Relaxed structures: GdYSb2

In GdYSb2, every Sb atom was replaced by P, As or Bi. Each began in the structure of GdYSb2, and the atoms and the lattice relaxed within its symmetry.

GdYBi2 (R-3m), held on the lattice of GdYSb2, spin-polarized, relaxed in PBE (VASP):
{"group": "R-3m", "cell": {"a": 4.411, "c": 21.609}, "sites": [["Bi", "6c", 0, 0, 0.2493], ["Gd", "3a", 0, 0, 0], ["Y", "3b", 0, 0, 0.5]]}
